Crystal record: Rh5Ni2 (I4/mmm)

The starting structure is a calculated one from the Alexandria database (agm005531793).

Structure relaxed by PBEsol in the program VASP. Also run on that structure: r2SCAN (VASP) and v2-sregTM (VASP). Relaxed separately: the machine-learned potential PET-OMat-S.

Computing times, on virtual CPUs of a shared Intel Xeon server
Method | k-points | One run
PBEsol (VASP) | 14×14×14 | 3.8 min on 16 CPUs
r2SCAN (VASP) | 14×14×14 | 10 min on 16 CPUs
v2-sregTM (VASP) | 14×14×14 | 7.8 min on 16 CPUs
PET-OMat-S | n/a | under 1 s on 1 CPU
One run is the wall time to compute the 7-atom cell from scratch, at fixed geometry with those k-points, plus any analysis of its bands, orbitals and charges, which differs between methods.

v2-sregTM is a simplified and regularised form of Tao and Mo's meta-GGA. The density of states is a broadened average over interpolated bands, and can be 20% or more from the value at the Fermi level itself. The spins were started parallel, and another order may lie lower. The k-mesh alone can make changes of about 3% in the density of states, so its trend here is hardly resolved.

The crystal is tetragonal, I4/mmm (No. 139), with a = 2.657 Å, c = 25.098 Å. Its sites are Ni 4e (0, 0, 0.2808); Rh 2a (0, 0, 0), 4e (0, 0, 0.1508), 4e (0, 0, 0.4241).

At 0 K, PET-OMat-S finds no imaginary vibration at the zone centre. In PBEsol it is unstable against its elements.

Property | Method and value
Formation energy (eV/atom) | PBEsol gives 0.033, PET-OMat-S gives 0.031
Spin moment per atom (μB) | PBEsol gives 0.12, r2SCAN gives 0.36, v2-sregTM gives 0.21
Volume per atom (Å³) | PBEsol gives 12.65, PET-OMat-S gives 13.18
Bulk modulus (GPa) | PET-OMat-S gives 224
Density of states at E_F (states/eV per atom) | PBEsol gives 1.57, r2SCAN gives 1.27, v2-sregTM gives 1.45

It has no band gap in PBEsol, and the states at the Fermi level are mainly Rh d and Ni d. In Quantum ESPRESSO, PBEsol gives a spin moment per atom of 0.17 μB.